Computed properties of Al2MoW4 (R-3m)

Al2MoW4 was derived from Ta2W5 (R-3m) by replacing Ta by Al, then replacing 20% of the W by Mo in an ordered pattern.

Method
Structure relaxed by r2SCAN in our DFT code. Relaxed separately: the hybrid HSE06 (our DFT code), PBEsol (our DFT code) and the machine-learned potential PET-OMat-S.

Computing times, on virtual CPUs of a shared Intel Xeon server
Method | k-points | One run
r2SCAN (our DFT code) | 9×9×9 | 2.6 min on 1 CPU
PBEsol (our DFT code) | 9×9×9 | 93 s on 1 CPU
rMS-RPBEl (VASP) | 9×9×9 | not given
r2SCAN+D3(BJ) (our DFT code) | 9×9×9 | 55 s on 1 CPU
HSE06 (our DFT code) | 7×7×7 | 62 s on 4 CPUs
HSEsol (our DFT code) | 7×7×7 | 62 s on 4 CPUs
PET-OMat-S | n/a | under 1 s on 1 CPU
One run is the wall time to compute the 7-atom cell from scratch, at fixed geometry with those k-points, plus any analysis of its bands, orbitals and charges, which differs between methods.

HSE06 tends to make a metal's bands too wide and its moments too large, so a GGA is often nearer to measurement. The density of states is a broadened average over interpolated bands, and can be 20% or more from the value at the Fermi level itself.

Structure
The crystal is trigonal, R-3m (No. 166, hexagonal axes), with a = 4.462 Å, c = 19.007 Å. Its sites are Al 6c (0, 0, 0.2838); Mo 3a (0, 0, 0); W 6c (0, 0, 0.1365), 6c (0, 0, 0.4321).

Properties
Property | r2SCAN | HSE06 | PBEsol | PET-OMat-S
Formation energy (eV/atom) | 0.024 | 0.047 | 0.037 | 0.020
Volume per atom (Å³) | 15.61 | 15.58 | 15.39 | 15.85
Bulk modulus (GPa) | n/a | n/a | n/a | 212
Density of states within 0.4 eV of E_F (states/eV per atom) | 0.67 | 0.48 | 0.73 | n/a

It has no band gap in r2SCAN, and the states at the Fermi level are mainly W d and Mo d. It has none in HSE06 or HSEsol either.

Stability
At 0 K, PET-OMat-S finds no imaginary vibration in a supercell of 56 atoms. In r2SCAN it is unstable against its elements.